Relaxed structures: InVO4

In InVO4, one O atom in 16 (2-fold site) was replaced by As or Br. All runs used one cell of 24 atoms, in which the atoms and the lattice relaxed.

As substituting for O (2-fold site) in InVO4 (P2/c), 1 in 16, spin-polarized, relaxed in HSE06:
24
Lattice="-4.6727 -0.4672 -5.047 5.033 0.5094 -4.9485 4.273 -5.6708 0.0485" pbc="T T T"
V 2.421 -3.855 -8.825
In 0.103 -1.287 -8.395
O 3.559 -4.855 -7.948
O 3.482 -1.769 -7.58
O 1.426 -3.219 -7.484
O 1.098 -0.702 -6.547
In 4.909 -4.327 -6.318
V 2.607 -1.74 -6.116
O 3.343 -3.33 -5.427
O -1.845 -1.02 -5.327
O 3.428 -0.721 -5.169
O -1.49 -3.722 -5.142
O 5.956 -1.874 -4.849
As 1.104 -5.607 -4.601
O 1.274 -2.432 -4.625
O 6.092 -4.46 -4.484
In -0.245 -1.232 -3.867
V 2.377 -3.597 -3.745
O 3.588 -4.91 -3.228
O 3.429 -2.298 -2.548
O 1.315 -3.582 -2.167
O 1.106 -0.955 -2.157
In 4.618 -4.021 -1.581
V 1.945 -2.029 -1.234

As substituting for O (2-fold site) in InVO4 (P2/c), 1 in 16, spin-polarized, relaxed in PBEsol:
24
Lattice="-4.7038 -0.3853 -4.9953 5.0429 0.5313 -4.8857 4.3254 -5.6682 0.1179" pbc="T T T"
V 2.426 -3.691 -8.672
In 0.067 -1.116 -8.401
O 3.653 -4.715 -7.848
O 3.424 -1.847 -7.57
O 1.448 -3.213 -7.232
O 1.076 -0.662 -6.497
In 4.913 -4.283 -6.139
V 2.52 -1.721 -6.074
O -1.813 -0.9 -5.264
O -1.49 -3.644 -5.16
O 3.33 -3.295 -5.249
O 3.435 -0.677 -5.183
O 6.049 -1.873 -4.666
O 1.28 -2.369 -4.548
As 1.213 -5.521 -4.378
O 6.128 -4.445 -4.353
In -0.27 -1.195 -3.768
V 2.44 -3.446 -3.598
O 3.609 -4.828 -3.087
O 3.482 -2.215 -2.55
O 1.242 -3.529 -2.149
O 1.074 -0.891 -2.089
In 4.723 -4.156 -1.433
V 2.017 -2.035 -1.249

As substituting for O (2-fold site) in InVO4 (P2/c), 1 in 16, spin-polarized, relaxed in r2SCAN:
24
Lattice="-4.6706 -0.4387 -5.0501 5.0343 0.4816 -4.9552 4.3066 -5.6808 0.0486" pbc="T T T"
V 2.441 -3.845 -8.819
In 0.096 -1.274 -8.433
O 3.598 -4.864 -7.945
O 3.495 -1.841 -7.631
O 1.441 -3.232 -7.453
O 1.117 -0.706 -6.581
In 4.93 -4.347 -6.301
V 2.612 -1.751 -6.146
O 3.368 -3.332 -5.414
O -1.821 -0.985 -5.329
O -1.464 -3.7 -5.159
O 3.462 -0.702 -5.214
O 5.974 -1.917 -4.835
As 1.151 -5.599 -4.582
O 1.293 -2.424 -4.648
O 6.095 -4.505 -4.468
In -0.218 -1.226 -3.864
V 2.397 -3.599 -3.749
O 3.603 -4.918 -3.216
O 3.44 -2.306 -2.551
O 1.32 -3.571 -2.175
O 1.109 -0.918 -2.163
In 4.636 -4.069 -1.562
V 1.968 -2.024 -1.241

Br substituting for O (2-fold site) in InVO4 (P2/c), 1 in 16, spin-polarized, relaxed in HSE06:
24
Lattice="-4.8279 -0.814 -5.0722 5.2127 0.621 -4.9692 4.1698 -5.3602 -0.1024" pbc="T T T"
In 0.038 -1.601 -8.359
O 3.277 -4.99 -8.174
O 1.124 -3.46 -7.693
O 3.552 -1.992 -7.603
In 4.751 -4.005 -6.772
O 1.301 -0.667 -6.849
V 2.679 -1.621 -6.115
O 3.285 -3.277 -5.478
O -1.387 -1.647 -5.466
O 3.658 -0.63 -5.292
O 5.894 -4.224 -4.765
O 1.389 -2.138 -4.724
O 6.33 -1.467 -4.704
Br 0.734 -5.195 -4.57
V 6.946 -3.234 -4.059
V 2.306 -3.411 -3.743
In -0.157 -1.462 -3.494
O 3.309 -4.833 -3.266
O 3.339 -2.182 -2.685
O 0.989 -3.216 -2.409
O 1.236 -0.622 -2.005
In 4.576 -3.973 -1.796
V 2.259 -1.72 -1.076
O 2.882 -3.444 -0.487

Br substituting for O (2-fold site) in InVO4 (P2/c), 1 in 16, spin-polarized, relaxed in PBEsol:
24
Lattice="-4.7927 -0.7288 -5.0123 5.2123 0.5786 -4.9492 4.2294 -5.4024 -0.0898" pbc="T T T"
In 0.076 -1.536 -8.312
O 3.342 -4.985 -8.049
O 1.207 -3.376 -7.567
O 3.628 -2.082 -7.569
O 1.372 -0.64 -6.813
In 4.823 -4.013 -6.687
V 2.695 -1.657 -6.089
O 3.313 -3.317 -5.408
O -1.312 -1.536 -5.433
O 3.682 -0.649 -5.24
O 5.916 -4.274 -4.716
O 1.402 -2.191 -4.723
O 6.341 -1.525 -4.69
Br 0.793 -5.223 -4.469
V 7.005 -3.272 -4.007
V 2.372 -3.417 -3.7
In -0.151 -1.435 -3.529
O 3.348 -4.856 -3.236
O 3.37 -2.209 -2.681
O 1.096 -3.196 -2.355
O 1.228 -0.611 -2.036
In 4.63 -4.005 -1.754
V 2.254 -1.723 -1.087
O 2.942 -3.447 -0.443

Br substituting for O (2-fold site) in InVO4 (P2/c), 1 in 16, spin-polarized, relaxed in r2SCAN:
24
Lattice="-4.7954 -0.7453 -5.041 5.2249 0.5536 -4.9813 4.2397 -5.3951 -0.1168" pbc="T T T"
In 0.097 -1.576 -8.373
O 3.362 -5.012 -8.118
O 1.215 -3.429 -7.65
O 3.617 -2.05 -7.631
O 1.368 -0.674 -6.854
In 4.839 -4.059 -6.726
V 2.74 -1.656 -6.139
O 3.354 -3.305 -5.465
O -1.31 -1.572 -5.461
O 3.728 -0.64 -5.299
O 5.928 -4.328 -4.744
O 1.433 -2.173 -4.746
O 6.355 -1.558 -4.742
Br 0.792 -5.229 -4.551
V 7.008 -3.314 -4.047
V 2.354 -3.432 -3.74
In -0.125 -1.436 -3.551
O 3.355 -4.868 -3.264
O 3.385 -2.215 -2.689
O 1.058 -3.204 -2.387
O 1.258 -0.617 -2.044
In 4.613 -4.007 -1.794
V 2.268 -1.731 -1.101
O 2.928 -3.464 -0.468
